Co2MnGa (Pm-3m)

Co2MnGa was modelled from Co2MnGa (Fm-3m) by rearranging the Mn and Ga atoms into a pattern of space group Pm-3m.

How was it computed?
VASP relaxed the cell in r2SCAN, with PBE PAW potentials (Mn_pv, Co, Ga_d), a 500 eV cutoff, Gaussian smearing of 0.1 eV. A copy was also relaxed with PBEsol (VASP) and the machine-learned potential PET-OMat-S.

Computing times, on virtual CPUs of a shared Intel Xeon server
Method | k-points | One run
r2SCAN (VASP) | 6×6×6 | not given
r2SCAN (GPAW) | 6×6×6 | 6.9 min on 8 CPUs
PBEsol (VASP) | 6×6×6 | not given
PET-OMat-S | n/a | under 1 s on 1 CPU
PBEsol+DMFT (w2dynamics) | 6×6×6 | not given
One run is the wall time to compute the 16-atom cell from scratch, at fixed geometry with those k-points, plus any analysis of its bands, orbitals and charges, which differs between methods. DMFT's k-points and times are for primitive cells, which can have fewer atoms, and one run covers its bands and all the iterations of its loop.

r2SCAN tends to overstate a metal's moments. The formation energy's elemental references include antiferromagnetic fcc Mn. The spins were started parallel, and another order may lie lower.

Where are the atoms?
data_Co2MnGa
_symmetry_space_group_name_H-M 'Pm-3m'
_symmetry_Int_Tables_number 221
_cell_length_a 5.719
_cell_length_b 5.719
_cell_length_c 5.719
_cell_angle_alpha 90
_cell_angle_beta 90
_cell_angle_gamma 90
loop_
_atom_site_label
_atom_site_fract_x
_atom_site_fract_y
_atom_site_fract_z
Mn1 0 0 0.5
Ga1 0.5 0.5 0.5
Co1 0.2508 0.2508 0.2508
Ga2 0 0.5 0.5
Mn2 0 0 0

What is known of its stability?
At 0 K, PET-OMat-S finds no imaginary vibration at the zone centre. In r2SCAN another ordering, of space group Fm-3m, lies 40 meV/atom lower.

What does the calculation predict?
Property | r2SCAN | PBEsol | PET-OMat-S
Formation energy (eV/atom) | −0.218 | −0.198 | −0.207
Spin moment per atom (μB) | 1.27 | 1.01 | n/a
Volume per atom (Å³) | 11.69 | 11.22 | 11.71
Bulk modulus (GPa) | n/a | n/a | 177

It has no band gap in r2SCAN, and the states at the Fermi level are mainly Co d and Mn d. Dynamical mean-field theory (PBEsol+DMFT in w2dynamics; U = 7.3 eV and J = 0.88 eV on Co d; U = 6 eV and J = 0.76 eV on Mn d) describes the paramagnet at 600 K. Such results depend on U and J. The paramagnet is a bad metal, in which d electrons of Mn scatter too strongly to form quasiparticles, so it has no mass enhancement. It has unscreened d moments of up to 3.5 μB.

What has been measured?
A sample of this composition has been made, with a cell that fits Fm-3m (Sakai et al., 2018).